Relaxed structures: Li2CdZnF6

In Li2CdZnF6, one Li atom in 8 (3-fold site) was replaced by Na or Pb. All runs used one cell of 40 atoms, in which the atoms and the lattice relaxed.

Na substituting for Li (3-fold site) in Li2CdZnF6 (R3), 1 in 8, relaxed in PBEsol (VASP):
{"group": "R3", "cell": {"a": 10.568, "c": 14.191}, "sites": [["Cd", "3a", 0, 0, 0.5067], ["Cd", "9b", 0.0049, 0.5034, 0.5062], ["F", "9b", 0.002, 0.835, 0.4002], ["F", "9b", 0.0075, 0.3347, 0.729], ["F", "9b", 0.0088, 0.8388, 0.7306], ["F", "9b", 0.0264, 0.6767, 0.2384], ["F", "9b", 0.0346, 0.1971, 0.2288], ["F", "9b", 0.1508, 0.4769, 0.2374], ["F", "9b", 0.1552, 0.0204, 0.9022], ["F", "9b", 0.1663, 0.674, 0.7313], ["Li", "3a", 0, 0, 0.7923], ["Li", "9b", 0.0026, 0.4994, 0.791], ["Li", "9b", 0.1667, 0.3343, 0.6285], ["Na", "3a", 0, 0, 0.2954], ["Zn", "3a", 0, 0, 0.0012], ["Zn", "9b", 0.1693, 0.3391, 0.3337]]}

Pb substituting for Li (3-fold site) in Li2CdZnF6 (R3), 1 in 8, relaxed in PBEsol (VASP):
{"group": "R3", "cell": {"a": 10.887, "c": 14.028}, "sites": [["Cd", "3a", 0, 0, 0.4907], ["Cd", "9b", 0.0289, 0.5266, 0.5126], ["F", "9b", 0.0038, 0.8358, 0.3867], ["F", "9b", 0.0046, 0.8469, 0.0919], ["F", "9b", 0.0078, 0.8463, 0.728], ["F", "9b", 0.012, 0.36, 0.3974], ["F", "9b", 0.0189, 0.2235, 0.2367], ["F", "9b", 0.0344, 0.6769, 0.2405], ["F", "9b", 0.1588, 0.0365, 0.9089], ["F", "9b", 0.1604, 0.4836, 0.2279], ["Li", "3a", 0, 0, 0.7875], ["Li", "9b", 0.0152, 0.4999, 0.2891], ["Li", "9b", 0.1483, 0.3357, 0.1248], ["Pb", "3a", 0, 0, 0.2453], ["Zn", "3a", 0, 0, 0.0063], ["Zn", "9b", 0.1733, 0.3501, 0.3348]]}
